Relaxed structures from a DFT study of interstitial Al in Ga2O3 (R-3c)

They can include metastable forms and reference structures, such as a clean host or a free molecule. Learned potentials proposed many of the starting structures, and made any amorphous part.

A periodic cell (AlGa32O48, charge +3), relaxed in r2SCAN:
81
Lattice="-4.9855 -8.6352 0 -9.971 0 0 -4.9855 -2.8784 -8.9624" pbc="T T T"
Ga -14.972 -8.639 -8.688
Ga -12.469 -4.286 -8.686
Ga -7.517 -4.296 -8.69
Ga -9.988 -8.613 -8.431
O -14.151 -7.054 -7.953
O -6.555 -5.795 -7.953
O -14.249 -4.361 -7.95
O -13.988 -10.051 -7.831
O -8.974 -10.048 -7.776
O -11.736 -8.781 -7.777
O -16.668 -8.723 -7.779
O -9.255 -7.019 -7.774
O -11.541 -5.713 -7.783
O -9.231 -4.435 -7.831
O -6.744 -2.78 -7.783
O -11.737 -2.727 -7.829
Ga -12.472 -7.195 -7.016
Ga -7.514 -7.178 -7.012
Ga -9.991 -2.86 -7.031
Ga -4.995 -2.838 -7.013
Ga -14.974 -5.736 -6.874
Ga -17.466 -10.067 -6.397
Ga -12.491 -10.056 -6.401
Ga -9.98 -5.731 -6.4
O -15.744 -10.214 -5.588
O -10.743 -10.224 -5.58
O -13.244 -8.45 -5.57
O -8.225 -8.47 -5.58
O -11.003 -7.161 -5.583
O -15.794 -7.059 -5.561
O -8.215 -5.885 -5.567
O -13.424 -5.79 -5.561
O -5.738 -4.373 -5.559
O -10.716 -4.171 -5.589
O -13.494 -2.886 -5.566
O -8.492 -2.837 -5.588
Ga -14.982 -8.684 -4.801
Ga -9.992 -8.616 -4.77
Ga -12.42 -4.276 -4.802
Ga -7.55 -4.262 -4.798
Al -5.005 -5.738 -4.473
Ga -9.988 -2.859 -4.174
Ga -12.429 -7.219 -4.145
Ga -7.56 -7.207 -4.139
Ga -4.997 -2.795 -4.14
O -11.487 -8.642 -3.354
O -6.485 -8.595 -3.375
O -9.265 -7.307 -3.353
O -14.243 -7.105 -3.388
O -6.556 -5.69 -3.385
O -11.765 -5.596 -3.376
O -4.186 -4.42 -3.383
O -8.978 -4.316 -3.361
O -11.755 -3.009 -3.363
O -6.735 -3.028 -3.372
O -9.235 -1.254 -3.361
O -4.236 -1.264 -3.354
Ga -9.999 -5.745 -2.541
Ga -7.487 -1.423 -2.539
Ga -2.516 -1.414 -2.541
Ga -5.006 -5.747 -2.07
Ga -14.984 -8.641 -1.928
Ga -9.99 -8.618 -1.909
Ga -12.466 -4.301 -1.933
Ga -7.509 -4.283 -1.928
O -13.236 -8.699 -1.16
O -8.437 -5.767 -1.16
O -10.725 -4.458 -1.167
O -3.313 -2.758 -1.163
O -8.244 -2.699 -1.165
O -11.006 -1.432 -1.167
O -8.245 -8.753 -1.113
O -10.75 -7.043 -1.111
O -5.992 -1.428 -1.111
O -5.732 -7.12 -0.993
O -13.425 -5.684 -0.99
O -5.83 -4.428 -0.99
Ga -9.992 -2.864 -0.508
Ga -12.464 -7.183 -0.255
Ga -7.511 -7.196 -0.256
Ga -5.008 -2.842 -0.257

A periodic cell (AlGa32O48, charge +1), relaxed in r2SCAN:
81
Lattice="-4.9855 -8.6352 0 -9.971 0 0 -4.9855 -2.8784 -8.9624" pbc="T T T"
Ga -14.962 -8.65 -8.679
Ga -12.493 -4.327 -8.67
Ga -9.957 -8.653 -8.565
Ga -7.494 -4.316 -8.621
O -11.724 -8.739 -7.865
O -14.225 -7.082 -7.854
O -9.233 -7.053 -7.857
O -11.501 -5.759 -7.892
O -6.528 -5.786 -7.86
O -11.676 -2.763 -7.893
O -13.972 -10.051 -7.84
O -8.959 -10.099 -7.84
O -16.675 -8.768 -7.845
O -14.235 -4.455 -7.817
O -9.235 -4.44 -7.85
O -6.72 -2.761 -7.763
Ga -12.497 -7.179 -7.033
Ga -7.493 -7.209 -7.033
Ga -4.971 -2.878 -6.989
Ga -9.975 -2.848 -7.036
Ga -17.41 -10.039 -6.478
Ga -14.995 -5.802 -6.463
Ga -10.014 -5.721 -6.503
Ga -12.434 -10.037 -6.418
O -10.644 -10.025 -5.696
O -13.346 -2.882 -5.707
O -15.733 -10.193 -5.585
O -13.217 -8.501 -5.597
O -8.215 -8.468 -5.646
O -15.936 -7.218 -5.582
O -11.006 -7.108 -5.647
O -13.26 -5.899 -5.631
O -8.287 -5.916 -5.642
O -5.908 -4.328 -5.586
O -10.743 -4.175 -5.624
O -8.524 -2.797 -5.644
Ga -7.792 -4.303 -4.907
Ga -14.941 -8.657 -4.759
Ga -9.95 -8.391 -4.824
Ga -12.475 -4.364 -4.8
Ga -4.581 -2.265 -4.253
Ga -12.477 -7.209 -4.185
Ga -7.427 -7.21 -4.178
Ga -10.068 -2.867 -4.177
Al -5.552 -4.152 -3.805
O -8.938 -9.491 -3.362
O -11.431 -8.649 -3.397
O -9.184 -7.166 -3.417
O -11.706 -5.652 -3.382
O -9.095 -4.341 -3.404
O -11.807 -3.022 -3.367
O -6.428 -8.615 -3.314
O -14.14 -7.466 -3.309
O -6.573 -5.64 -3.335
O -3.979 -4.755 -3.313
O -6.993 -3.172 -3.344
O -9.216 -1.375 -3.341
Ga -7.441 -1.474 -2.567
Ga -10.017 -5.742 -2.54
Ga -2.417 -1.412 -2.446
Ga -4.899 -6.061 -2.293
Ga -14.908 -8.759 -1.917
Ga -9.935 -8.605 -1.935
Ga -12.498 -4.362 -1.946
Ga -7.567 -4.328 -1.871
O -5.751 -4.49 -1.162
O -3.271 -2.767 -1.158
O -5.939 -1.473 -1.212
O -13.179 -8.811 -1.122
O -10.721 -7.074 -1.137
O -8.465 -5.785 -1.123
O -10.747 -4.464 -1.135
O -8.271 -2.754 -1.077
O -10.958 -1.478 -1.085
O -8.217 -8.763 -1.039
O -5.71 -7.193 -1.015
O -13.416 -5.795 -1.015
Ga -12.435 -7.244 -0.284
Ga -7.481 -7.202 -0.25
Ga -9.996 -2.916 -0.276
Ga -5.001 -2.905 -0.349

A periodic cell (AlGa32O48, charge +2, atomic moments summing to 0.8 μB), relaxed in r2SCAN:
81
Lattice="-4.9855 -8.6352 0 -9.971 0 0 -4.9855 -2.8784 -8.9624" pbc="T T T"
Ga -14.957 -8.645 -8.684
Ga -12.476 -4.327 -8.68
Ga -7.497 -4.325 -8.636
Ga -9.967 -8.64 -8.544
O -13.973 -10.052 -7.85
O -14.217 -7.072 -7.861
O -11.501 -5.758 -7.881
O -6.521 -5.789 -7.866
O -11.694 -2.758 -7.871
O -8.957 -10.083 -7.828
O -16.674 -8.765 -7.839
O -11.726 -8.747 -7.844
O -9.231 -7.053 -7.842
O -14.225 -4.459 -7.832
O -9.229 -4.439 -7.84
O -6.73 -2.761 -7.773
Ga -4.975 -2.879 -7.086
Ga -12.496 -7.174 -7.023
Ga -7.49 -7.21 -7.028
Ga -9.979 -2.847 -7.042
Ga -17.407 -10.037 -6.469
Ga -14.99 -5.812 -6.488
Ga -10.021 -5.727 -6.503
Ga -12.455 -10.024 -6.434
O -10.659 -10.047 -5.679
O -13.383 -2.896 -5.682
O -15.733 -10.196 -5.583
O -13.224 -8.49 -5.594
O -8.23 -8.49 -5.616
O -15.942 -7.216 -5.588
O -11.013 -7.107 -5.634
O -13.272 -5.884 -5.615
O -8.296 -5.934 -5.631
O -5.918 -4.329 -5.596
O -10.728 -4.171 -5.613
O -8.526 -2.776 -5.643
Ga -7.821 -4.301 -4.963
Ga -14.949 -8.647 -4.762
Ga -9.963 -8.38 -4.798
Ga -12.443 -4.373 -4.793
Ga -4.646 -2.308 -4.378
Ga -12.484 -7.206 -4.177
Ga -7.424 -7.218 -4.182
Ga -10.06 -2.85 -4.168
Al -5.609 -4.293 -3.851
O -11.438 -8.643 -3.392
O -9.174 -7.223 -3.387
O -11.711 -5.64 -3.37
O -9.031 -4.323 -3.404
O -6.854 -3.124 -3.358
O -11.794 -3.022 -3.37
O -9.038 -9.65 -3.319
O -6.449 -8.634 -3.325
O -14.154 -7.423 -3.309
O -6.575 -5.685 -3.305
O -3.998 -4.606 -3.3
O -9.202 -1.356 -3.346
Ga -9.992 -5.744 -2.549
Ga -7.444 -1.455 -2.547
Ga -2.426 -1.421 -2.453
Ga -4.873 -6.031 -2.254
Ga -14.916 -8.746 -1.93
Ga -9.947 -8.61 -1.913
Ga -12.465 -4.344 -1.932
Ga -7.541 -4.323 -1.87
O -5.946 -1.469 -1.184
O -13.188 -8.799 -1.113
O -8.215 -8.767 -1.06
O -10.719 -7.067 -1.132
O -8.457 -5.778 -1.131
O -10.72 -4.463 -1.145
O -5.747 -4.494 -1.134
O -3.267 -2.769 -1.145
O -8.254 -2.748 -1.105
O -10.956 -1.475 -1.094
O -5.702 -7.187 -1.004
O -13.399 -5.777 -1.019
Ga -12.428 -7.236 -0.28
Ga -7.484 -7.201 -0.267
Ga -9.983 -2.909 -0.299
Ga -4.996 -2.907 -0.337

A periodic cell (AlGa32O48, charge +3), relaxed in r2SCAN:
81
Lattice="-4.9855 -8.6352 0 -9.971 0 0 -4.9855 -2.8784 -8.9624" pbc="T T T"
Ga -9.973 -8.654 -8.66
Ga -12.49 -4.303 -8.662
Ga -7.466 -4.303 -8.659
Ga -14.962 -8.634 -8.416
O -9.15 -7.071 -7.926
O -11.529 -5.807 -7.931
O -9.247 -4.38 -7.926
O -13.953 -10.071 -7.753
O -8.988 -10.063 -7.803
O -16.71 -8.79 -7.751
O -11.684 -8.742 -7.776
O -14.222 -7.041 -7.752
O -6.531 -5.74 -7.775
O -14.2 -4.454 -7.804
O -11.711 -2.777 -7.777
O -6.74 -2.744 -7.802
Ga -12.483 -7.199 -6.986
Ga -7.471 -7.206 -6.985
Ga -9.974 -2.862 -6.983
Ga -4.99 -2.876 -7.013
Ga -9.977 -5.755 -6.855
Ga -17.461 -10.066 -6.377
Ga -12.476 -10.085 -6.377
Ga -14.949 -5.753 -6.379
O -15.713 -10.238 -5.554
O -10.753 -10.24 -5.57
O -13.2 -8.487 -5.556
O -15.972 -7.18 -5.553
O -10.812 -7.123 -5.568
O -8.37 -5.797 -5.561
O -10.744 -4.35 -5.567
O -5.704 -4.189 -5.567
O -13.469 -2.843 -5.567
O -8.248 -8.462 -5.531
O -13.182 -5.902 -5.532
O -8.499 -2.906 -5.525
Ga -9.991 -8.718 -4.782
Ga -12.533 -4.266 -4.775
Ga -7.4 -4.284 -4.779
Ga -14.963 -8.633 -4.744
Ga -9.974 -5.755 -4.441
Ga -12.532 -7.215 -4.106
Ga -7.434 -7.235 -4.106
Ga -4.989 -2.876 -4.147
Ga -9.967 -2.81 -4.102
O -11.455 -8.609 -3.359
O -6.766 -5.603 -3.352
O -11.712 -3.044 -3.353
O -6.487 -8.661 -3.327
O -14.239 -7.321 -3.326
O -9.22 -7.119 -3.266
O -11.539 -5.724 -3.268
O -9.181 -4.419 -3.26
O -3.976 -4.33 -3.338
O -6.755 -3.026 -3.34
O -9.205 -1.278 -3.325
O -4.241 -1.269 -3.341
Ga -5.001 -5.757 -2.517
Ga -7.48 -1.426 -2.52
Ga -2.494 -1.442 -2.516
Al -9.98 -5.747 -2.035
Ga -14.963 -8.634 -1.885
Ga -9.979 -8.617 -1.908
Ga -12.464 -4.314 -1.901
Ga -7.491 -4.325 -1.901
O -13.213 -8.761 -1.092
O -8.237 -8.73 -1.125
O -5.757 -7.057 -1.091
O -13.423 -5.774 -1.123
O -5.739 -4.471 -1.145
O -8.272 -2.764 -1.125
O -3.238 -2.726 -1.143
O -10.961 -1.45 -1.09
O -5.999 -1.425 -1.147
O -10.701 -7.076 -1
O -8.473 -5.719 -0.996
O -10.765 -4.467 -0.996
Ga -4.996 -2.872 -0.506
Ga -12.476 -7.202 -0.242
Ga -7.476 -7.196 -0.241
Ga -9.98 -2.869 -0.242

A periodic cell (AlGa76O114, charge +3), relaxed in r2SCAN:
191
Lattice="7.4783 10.0743 4.4812 12.4638 -1.4392 -4.4812 -4.9855 11.5135 -4.4812" pbc="T T T"
O 5.76 10.214 -7.855
O 8.497 11.527 -7.852
O 8.248 8.513 -7.84
Ga 7.48 10.068 -7.011
Ga 9.97 14.389 -6.566
Ga 7.492 7.2 -6.421
Ga 4.985 11.507 -6.422
Ga 9.952 11.462 -6.397
O 9.234 4.437 -5.587
O 6.511 5.752 -5.596
O 11.482 5.769 -5.608
O 4.249 7.075 -5.61
O 9.223 7.055 -5.599
O 1.737 8.776 -5.591
O 6.724 8.762 -5.602
O 11.703 8.773 -5.609
O 8.982 10.049 -5.598
O 4.003 10.076 -5.606
O 1.736 11.397 -5.602
O 6.729 11.381 -5.615
O 11.699 11.416 -5.63
O 4.235 13.089 -5.602
O 6.534 14.381 -5.629
O 9.235 13.013 -5.498
O 11.529 14.441 -5.496
O 9.149 15.715 -5.495
Ga 7.49 4.309 -4.78
Ga 12.407 4.344 -4.803
Ga 0 8.649 -4.779
Ga 4.991 8.643 -4.781
Ga 9.972 8.617 -4.768
Ga 2.5 12.957 -4.783
Ga 7.454 12.933 -4.746
Ga 12.49 12.937 -4.748
Ga 9.972 17.299 -4.746
Ga 12.412 1.401 -4.158
Ga 5.011 5.769 -4.215
Ga 9.962 5.752 -4.18
Ga -2.485 10.068 -4.18
Ga 2.495 10.09 -4.194
Ga 7.473 10.06 -4.18
Ga 12.466 10.059 -4.185
Ga 4.974 14.397 -4.184
Ga 12.478 18.716 -4.185
Ga 9.972 14.393 -3.952
O 3.23 5.692 -3.465
O 8.472 -0.001 -3.362
O 10.716 1.312 -3.353
O 13.405 2.913 -3.4
O 8.225 3.006 -3.354
O 10.992 4.289 -3.368
O 8.229 5.618 -3.361
O 13.216 5.586 -3.37
O 10.729 7.31 -3.36
O -1.502 8.634 -3.361
O 8.462 8.629 -3.356
O 13.447 8.613 -3.375
O 3.483 8.657 -3.362
O 0.763 9.936 -3.354
O 5.739 9.944 -3.359
O 10.728 9.932 -3.372
O 8.215 11.628 -3.352
O 13.224 11.629 -3.367
O -1.731 11.69 -3.367
O 3.241 11.653 -3.364
O 0.983 12.942 -3.356
O 5.953 12.954 -3.367
O 13.24 14.25 -3.352
O 3.23 14.271 -3.375
O -1.748 14.47 -3.401
O 5.733 15.965 -3.371
O 15.715 15.964 -3.356
O 8.459 17.29 -3.351
O 13.456 17.275 -3.372
O 10.738 18.588 -3.367
O 5.932 4.324 -3.333
O 0.767 7.291 -3.334
O 5.735 7.324 -3.346
O 10.964 12.931 -3.324
O 8.211 14.259 -3.323
O 10.74 15.982 -3.322
Ga 5.015 2.837 -2.564
Ga 2.515 7.242 -2.564
Ga 9.964 2.877 -2.527
Ga -2.495 7.193 -2.54
Ga 7.481 7.198 -2.539
Ga 12.459 7.197 -2.53
Ga 0.008 11.506 -2.528
Ga 4.971 11.508 -2.541
Ga 9.957 11.477 -2.546
Ga 14.965 11.503 -2.539
Ga 2.499 15.835 -2.53
Ga 12.503 15.835 -2.546
Ga 7.455 15.857 -2.544
Ga 9.974 20.16 -2.542
Ga 2.494 4.317 -2.395
Ga 7.49 4.318 -1.958
Ga -0.003 8.643 -1.957
Ga 4.991 -0.003 -1.948
Ga 12.434 4.358 -1.916
Ga 4.985 8.639 -1.948
Ga 9.969 8.621 -1.94
Ga 14.953 8.636 -1.943
Ga 7.44 12.944 -1.937
Ga 12.487 12.921 -1.938
Ga 17.445 12.947 -1.947
Ga 2.497 12.954 -1.944
Ga 0.051 17.274 -1.918
Ga 4.978 17.277 -1.941
Ga 9.984 17.304 -1.935
O 9.202 12.799 -1.159
O 11.732 14.52 -1.159
O 8.977 15.85 -1.158
O 4.234 1.608 -1.11
O 6.458 2.907 -1.114
O 1.687 2.99 -1.081
O -0.724 4.163 -1.109
O 9.228 4.187 -1.128
O 4.044 4.282 -1.081
O 1.748 5.677 -1.081
O 6.735 5.879 -1.127
O 11.694 5.904 -1.118
O 16.669 5.859 -1.149
O 3.969 7.179 -1.109
O 8.98 7.193 -1.117
O 13.974 7.188 -1.134
O 1.733 8.456 -1.113
O 6.706 8.491 -1.107
O 11.706 8.503 -1.12
O 16.698 8.495 -1.121
O 4.218 10.195 -1.121
O 9.205 10.193 -1.114
O 14.205 10.202 -1.124
O 1.504 11.514 -1.121
O 6.486 11.507 -1.109
O 11.482 11.49 -1.129
O 16.482 11.505 -1.119
O 4.227 12.819 -1.124
O 14.21 12.814 -1.109
O 1.734 14.527 -1.134
O 6.703 14.53 -1.128
O 4.006 15.834 -1.12
O 1.761 17.144 -1.118
O 6.72 17.152 -1.113
O 4.236 18.848 -1.118
O 6.495 20.169 -1.106
Ga 9.97 14.389 -0.531
Ga 2.499 1.376 -0.32
Ga 5.038 5.791 -0.322
Ga 9.961 5.765 -0.286
Ga 2.486 10.08 -0.301
Ga 7.465 10.065 -0.299
Ga 12.471 10.064 -0.3
Ga 17.448 10.061 -0.3
Ga 4.973 14.391 -0.298
Ga 2.509 18.716 -0.286
Al 2.492 4.316 0
Ga 5.042 2.854 0.32
Ga 7.481 7.203 0.301
Ga 12.46 7.205 0.301
Ga 2.488 7.255 0.322
Ga 4.971 11.508 0.287
Ga 9.97 11.483 0.266
Ga 14.97 11.502 0.289
Ga 2.506 15.831 0.301
Ga 7.453 15.843 0.267
O 10.794 13.067 1.015
O 8.414 14.341 1.015
O 5.711 4.471 1.111
O 3.3 5.641 1.082
O 8.448 5.762 1.121
O 5.699 7.046 1.113
O 10.725 7.065 1.125
O 3.259 8.771 1.127
O 8.23 8.772 1.12
O 13.222 8.766 1.122
O 5.971 10.084 1.126
O 10.955 10.08 1.135
O 3.244 11.373 1.118
O 8.259 11.41 1.149
O 13.235 11.364 1.119
O 5.718 13.079 1.12
O 3.473 14.388 1.123
O 5.746 15.694 1.136
Ga 9.973 8.632 1.942
Ga 7.429 12.947 1.918
Ga 4.992 8.644 1.955
Ga 7.476 10.066 2.523
O 6.495 8.625 3.353
O 9.206 9.937 3.355
O 6.766 11.662 3.368

A periodic cell (AlGa76O114, charge +3), relaxed in r2SCAN:
191
Lattice="7.4783 10.0743 4.4812 12.4638 -1.4392 -4.4812 -4.9855 11.5135 -4.4812" pbc="T T T"
O 8.239 8.5 -7.834
O 5.744 10.248 -7.85
O 8.461 11.497 -7.831
Ga 7.479 10.067 -7.001
Ga 7.474 7.211 -6.437
Ga 4.967 11.494 -6.403
Ga 9.974 11.515 -6.42
O 9.196 4.284 -5.593
O 11.445 5.734 -5.575
O 6.486 5.782 -5.612
O 9.211 7.025 -5.593
O 4.231 7.062 -5.601
O 1.74 8.766 -5.603
O 6.715 8.775 -5.607
O 11.698 8.757 -5.6
O 3.999 10.067 -5.605
O 8.981 10.076 -5.599
O 1.749 11.389 -5.621
O 6.71 11.412 -5.621
O 11.707 11.381 -5.604
O 9.203 13.09 -5.62
O 11.48 14.394 -5.602
O 9.227 15.701 -5.603
O 4.257 13.071 -5.536
O 6.493 14.424 -5.534
Ga 7.401 4.364 -4.802
Ga 12.543 4.363 -4.805
Ga 0.007 8.647 -4.78
Ga 4.98 8.627 -4.773
Ga 9.965 8.644 -4.78
Ga 2.482 12.944 -4.759
Ga 7.489 12.948 -4.756
Ga 12.453 12.955 -4.78
Ga 9.982 17.272 -4.774
Ga 9.971 2.88 -4.473
Ga 4.969 5.76 -4.18
Ga -2.491 10.091 -4.192
Ga 2.487 10.07 -4.186
Ga 7.48 10.064 -4.181
Ga 12.451 10.071 -4.192
Ga 9.978 14.39 -4.184
Ga 12.471 18.694 -4.18
Ga 12.522 1.408 -4.149
Ga 9.971 5.824 -4.147
Ga 4.986 14.39 -3.974
O 8.497 0.016 -3.381
O 13.187 3.035 -3.379
O 6.001 4.294 -3.368
O 3.242 5.622 -3.362
O 8.229 5.586 -3.379
O 13.181 5.609 -3.368
O 5.743 7.314 -3.362
O 3.475 8.638 -3.36
O 8.461 8.615 -3.372
O 13.45 8.645 -3.353
O -1.502 8.657 -3.357
O 0.755 9.947 -3.361
O 5.743 9.931 -3.37
O 10.723 9.937 -3.361
O 3.239 11.639 -3.365
O 8.238 11.635 -3.366
O 13.197 11.643 -3.358
O -1.741 11.653 -3.361
O 0.972 12.954 -3.368
O 10.951 12.951 -3.361
O -1.756 14.271 -3.371
O 8.243 14.254 -3.362
O 10.725 15.962 -3.359
O 8.47 17.276 -3.37
O 13.454 17.267 -3.361
O 10.738 18.587 -3.362
O 10.736 1.515 -3.307
O 8.406 2.898 -3.308
O 10.766 4.222 -3.304
O 0.748 7.326 -3.343
O 10.742 7.338 -3.349
O 5.975 12.932 -3.328
O 3.228 14.263 -3.328
O 13.225 14.256 -3.343
O 15.72 15.932 -3.338
O 5.755 15.977 -3.327
Ga -2.478 7.246 -2.559
Ga 14.907 11.502 -2.561
Ga 4.975 2.883 -2.52
Ga 14.958 2.885 -2.533
Ga 2.497 7.206 -2.54
Ga 7.473 7.194 -2.534
Ga 12.472 7.204 -2.52
Ga -0.008 11.51 -2.54
Ga 4.975 11.477 -2.546
Ga 9.98 11.507 -2.541
Ga 7.514 15.837 -2.544
Ga 12.455 15.831 -2.54
Ga 2.468 15.857 -2.548
Ga 9.976 20.144 -2.535
Al 9.97 2.882 -2.08
Ga 2.506 4.317 -1.955
Ga 14.949 8.627 -1.955
Ga 4.985 -0.005 -1.938
Ga 7.465 4.344 -1.919
Ga 12.494 4.314 -1.919
Ga -0.002 8.641 -1.947
Ga 4.986 8.622 -1.943
Ga 9.967 8.639 -1.939
Ga 2.456 12.946 -1.944
Ga 7.501 12.922 -1.941
Ga 12.461 12.948 -1.947
Ga -0.009 17.274 -1.942
Ga 5.001 17.306 -1.942
Ga 9.98 17.275 -1.944
O 4.217 12.8 -1.161
O 6.747 14.521 -1.159
O 3.992 15.853 -1.161
O 4.234 1.576 -1.118
O 1.478 2.903 -1.112
O 6.525 2.874 -1.14
O 4.239 4.189 -1.126
O 9.187 4.17 -1.053
O -0.887 4.287 -1.109
O 1.764 5.886 -1.131
O 6.716 5.896 -1.123
O 11.689 5.863 -1.141
O 16.698 5.89 -1.12
O 3.999 7.197 -1.119
O 8.99 7.182 -1.139
O 13.972 7.187 -1.127
O 1.721 8.495 -1.107
O 6.723 8.501 -1.121
O 11.711 8.496 -1.118
O 16.679 8.483 -1.132
O 4.222 10.194 -1.117
O 9.219 10.205 -1.122
O 14.237 10.223 -1.113
O 1.504 11.509 -1.111
O 6.5 11.49 -1.129
O 11.495 11.509 -1.119
O 16.619 11.58 -1.112
O 9.225 12.818 -1.111
O 14.24 12.802 -1.095
O 1.718 14.53 -1.13
O 11.726 14.514 -1.108
O 9.001 15.828 -1.116
O 1.735 17.152 -1.117
O 6.741 17.152 -1.128
O 4.23 18.85 -1.111
O 6.495 20.152 -1.123
Ga 4.984 14.391 -0.542
Ga 2.504 1.441 -0.299
Ga 4.978 5.764 -0.291
Ga 9.971 5.769 -0.276
Ga 17.449 9.986 -0.324
Ga 2.483 10.069 -0.298
Ga 7.486 10.062 -0.298
Ga 12.458 10.063 -0.3
Ga 9.982 14.387 -0.298
Ga 2.494 18.723 -0.297
Ga 4.973 2.882 0.3
Ga 2.502 7.208 0.303
Ga 7.477 7.201 0.296
Ga 12.473 7.201 0.3
Ga 4.99 11.483 0.265
Ga 9.984 11.506 0.29
Ga 14.896 11.48 0.333
Ga 2.467 15.845 0.264
Ga 7.502 15.847 0.267
O 5.812 13.065 1.019
O 3.425 14.34 1.015
O 5.721 15.771 1.018
O 5.729 4.452 1.111
O 3.462 5.762 1.12
O 8.461 5.767 1.118
O 5.741 7.062 1.122
O 10.732 7.073 1.115
O 3.247 8.774 1.12
O 8.236 8.763 1.12
O 13.236 8.776 1.109
O 5.971 10.08 1.138
O 10.961 10.074 1.12
O 3.273 11.405 1.143
O 8.248 11.365 1.123
O 13.2 11.391 1.132
O 10.717 13.084 1.128
O 8.43 14.402 1.145
Ga 4.991 8.627 1.94
Ga 9.971 8.647 1.94
Ga 7.515 12.915 1.921
Ga 4.985 14.392 2.076
Ga 7.483 10.074 2.533
O 6.496 8.654 3.374
O 9.212 9.958 3.362
O 6.722 11.688 3.386

A periodic cell (AlGa32O48, charge +3), relaxed in r2SCAN:
81
Lattice="-4.9855 -8.6352 0 -9.971 0 0 -4.9855 -2.8784 -8.9624" pbc="T T T"
Ga -14.916 -8.696 -8.673
Ga -12.413 -4.339 -8.676
Ga -7.459 -4.342 -8.665
Ga -9.926 -8.667 -8.403
O -14.096 -7.109 -7.94
O -6.501 -5.85 -7.943
O -14.188 -4.423 -7.929
O -13.927 -10.096 -7.804
O -8.919 -10.108 -7.754
O -16.619 -8.781 -7.772
O -11.677 -8.826 -7.753
O -11.476 -5.767 -7.781
O -9.175 -4.487 -7.815
O -11.68 -2.782 -7.809
O -6.686 -2.819 -7.774
O -9.201 -7.07 -7.747
Ga -12.415 -7.239 -7.011
Ga -7.456 -7.233 -6.996
Ga -9.933 -2.911 -7.015
Ga -4.944 -2.9 -6.995
Ga -14.922 -5.796 -6.861
Ga -17.41 -10.117 -6.377
Ga -12.433 -10.097 -6.377
Ga -9.931 -5.786 -6.38
O -15.686 -10.265 -5.57
O -10.685 -10.267 -5.561
O -8.181 -8.522 -5.56
O -15.753 -7.163 -5.581
O -13.292 -5.867 -5.557
O -5.706 -4.391 -5.579
O -10.654 -4.22 -5.572
O -8.437 -2.882 -5.572
O -13.16 -8.486 -5.521
O -10.971 -7.198 -5.534
O -8.162 -5.939 -5.549
O -13.436 -2.94 -5.542
Ga -14.909 -8.743 -4.776
Ga -12.353 -4.326 -4.777
Ga -7.502 -4.311 -4.782
Ga -9.95 -8.659 -4.743
Ga -14.909 -5.802 -4.447
Al -12.365 -7.257 -4.193
Ga -9.932 -2.911 -4.157
Ga -7.507 -7.268 -4.126
Ga -4.943 -2.836 -4.125
O -11.471 -8.627 -3.356
O -6.423 -8.649 -3.358
O -11.726 -5.698 -3.377
O -6.683 -3.072 -3.362
O -9.208 -7.359 -3.332
O -14.095 -7.201 -3.349
O -6.545 -5.753 -3.326
O -8.926 -4.367 -3.347
O -4.107 -4.421 -3.323
O -11.695 -3.067 -3.344
O -9.182 -1.315 -3.341
O -4.19 -1.305 -3.332
Ga -9.961 -5.799 -2.539
Ga -7.421 -1.45 -2.54
Ga -2.463 -1.466 -2.523
Ga -4.941 -5.803 -2.049
Ga -14.922 -8.692 -1.912
Ga -9.936 -8.659 -1.9
Ga -12.418 -4.358 -1.924
Ga -7.45 -4.339 -1.912
O -10.677 -4.516 -1.162
O -8.184 -2.752 -1.155
O -13.183 -8.766 -1.126
O -8.188 -8.803 -1.098
O -10.692 -7.094 -1.09
O -8.389 -5.813 -1.131
O -3.247 -2.806 -1.137
O -10.949 -1.482 -1.15
O -5.936 -1.473 -1.11
O -5.671 -7.171 -0.972
O -13.368 -5.735 -0.96
O -5.768 -4.48 -0.971
Ga -9.936 -2.922 -0.509
Ga -12.407 -7.243 -0.24
Ga -7.457 -7.245 -0.243
Ga -4.95 -2.889 -0.249
